Orthorhombic Rb2Li2ZrTe4 from first principles

The starting structure is a calculated one, made by putting other elements into a structure from the Materials Project or the Crystallography Open Database and relaxing it with the learned potential PET-OMat.

We optimised the atoms and lattice with plane-wave r2SCAN in our DFT code, keeping the symmetry. We then ran the hybrid HSE06 (VASP) on the result. For comparison we relaxed it with PBEsol (our DFT code) and the machine-learned potential PET-OMAD-S.

Computing times, on virtual CPUs of a shared AMD EPYC server
Method | k-points | One run
r2SCAN (our DFT code) | 4×4×4 | 98 s on 1 CPU
PBEsol (our DFT code) | 4×4×4 | 49 s on 1 CPU
rSCAN (GPAW) | 4×4×4 | not given
TASK (VASP) | 4×4×4 | not given
B1WC (VASP) | 2×2×2 | not given
HSE06 (VASP) | 2×2×2 | not given
PET-OMAD-S | n/a | under 1 s on 1 CPU
One run is the wall time to compute the 9-atom cell from scratch, at fixed geometry with those k-points, plus any analysis of its bands, orbitals and charges, which differs between methods.

Spin-orbit coupling is left out of the properties listed below, though the crystal holds Te.

Band gap (eV): r2SCAN gives 1.94, HSE06 gives 2.35, PBEsol gives 1.49
Formation energy (eV/atom): r2SCAN gives −1.226, PBEsol gives −0.994, PET-OMAD-S gives −0.991
Volume per atom (Å³): r2SCAN gives 36.50, PBEsol gives 34.52, PET-OMAD-S gives 34.57
Mean static permittivity: r2SCAN gives 8.8, PBEsol gives 9.4
Bulk modulus (GPa): PBEsol gives 14
Harmonic-mean electron mass (m_e): r2SCAN gives 1.088, PBEsol gives 0.960
Harmonic-mean hole mass (m_e): r2SCAN gives 0.71, PBEsol gives 0.62

In r2SCAN the gap is direct; the valence edge is mainly Te p; the conduction edge is mainly Zr d.

At 0 K, r2SCAN finds no imaginary vibration at the zone centre, though PET-OMAD-S finds it unstable against strain.

The crystal is orthorhombic (C222). Its primitive cell in fractional coordinates:
a, b, c = 8.11, 8.11, 6.658 Å; α, β, γ = 90°, 90°, 131.4°
Li 0 0 0
Li 0.5 0.5 0.5
Rb 0 0.5 0.2552
Rb 0.5 0 0.7448
Zr 0.5 0.5 0
Te 0.8442 0.6341 0.7609
Te 0.1558 0.3659 0.7609
Te 0.6341 0.8442 0.2391
Te 0.3659 0.1558 0.2391